Crystal record: Ho3Ni6Al2 (Im-3m)

The starting structure is Materials Project mp-30791.

VASP relaxed the atoms and the lattice in PBE, with PBE PAW potentials (Al, Ni_pv, Ho_3), a 520 eV cutoff, Gaussian smearing of 0.1 eV and 4×4×4 k-points along the computed cell's own vectors. The spins are collinear and spin–orbit coupling is left out, so no moment has an orbital part. An atom's moment is the part within a sphere round it, so the atoms' moments needn't add up to the cell's.

Computing times, on virtual CPUs of a shared Intel Xeon server
Method | k-points | Work | Runs | Total CPU time
PBE (VASP) | 4×4×4 | 1 cell of 22 atoms, relaxed | 4 | 4.2 h
A total includes any relaxation, mostly from another method's geometry, and further runs for band edges, spin states, other properties or references, whose cells and meshes can differ.

The 4f electrons of Ho are frozen in the core, as in Ho³⁺, so no computed moment includes theirs. By Hund's rules the free ion has 10 μB, from spin and orbit together, and a crystal's field can lower that. The PBE formation energy is against the pure elements, each relaxed by the same method, and has no fitted corrections. In a test on known compounds, such values lay typically 0.05 eV per atom from measured enthalpies, and over 0.18 in one case of ten. It doesn't show whether the crystal is stable against other compounds.

The crystal is cubic (Im-3m). Its 22-atom cell in JSON:
{"lattice_angstrom": [[-4.4347, 4.4347, 4.4347], [4.4347, -4.4347, 4.4347], [4.4347, 4.4347, -4.4347]], "species": ["Al", "Al", "Al", "Al", "Ni", "Ni", "Ni", "Ni", "Ni", "Ni", "Ni", "Ni", "Ni", "Ni", "Ni", "Ni", "Ho", "Ho", "Ho", "Ho", "Ho", "Ho"], "fractional": [[0.0, 0.0, 0.5], [0.5, 0.0, 0.0], [0.0, 0.5, 0.0], [0.5, 0.5, 0.5], [0.6652, 0.3348, 0.0], [0.6652, 0.0, 0.3348], [0.0, 0.6652, 0.3348], [0.6696, 0.3348, 0.3348], [0.3304, 0.6652, 0.6652], [0.3348, 0.3348, 0.6696], [0.3348, 0.0, 0.6652], [0.6652, 0.6652, 0.3304], [0.0, 0.3348, 0.6652], [0.3348, 0.6696, 0.3348], [0.3348, 0.6652, 0.0], [0.6652, 0.3304, 0.6652], [0.2919, 0.0, 0.2919], [0.7081, 0.0, 0.7081], [0.7081, 0.7081, 0.0], [0.2919, 0.2919, 0.0], [0.0, 0.7081, 0.7081], [0.0, 0.2919, 0.2919]]}

Spin moments in μB, without the 4f electrons of Ho, in the same order of atoms:
PBE: 0.00 0.00 0.00 0.00 0.00 0.00 0.00 0.00 0.00 0.00 0.00 0.00 0.00 0.00 0.00 0.00 0.00 0.00 0.00 0.00 0.00 0.00

Net spin moment of the 22-atom cell, without the 4f electrons of Ho: PBE gives 0.00 μB
Formation energy: PBE gives −0.579 eV/atom
Volume: PBE gives 15.86 Å³ per atom

In PBE the state given has no atom with a moment of 0.1 μB or more, and no gap or one of under 0.1 eV. Its spins started with sizes of 1.5 μB on Ni. The crystal was first relaxed from a start with parallel spins, and two other patterns of signs were then tried at that geometry. Both ended with much the same moments as the first. An order that wasn't tried may lie lower. The relaxation kept the symmetry of the atoms and their starting spins. Any distortions of under 0.02 Å were then averaged out.

The measured lattice constant a is 8.888 Å (Crystallography Open Database entry 1523105, 1992), while PBE gives 8.869 Å.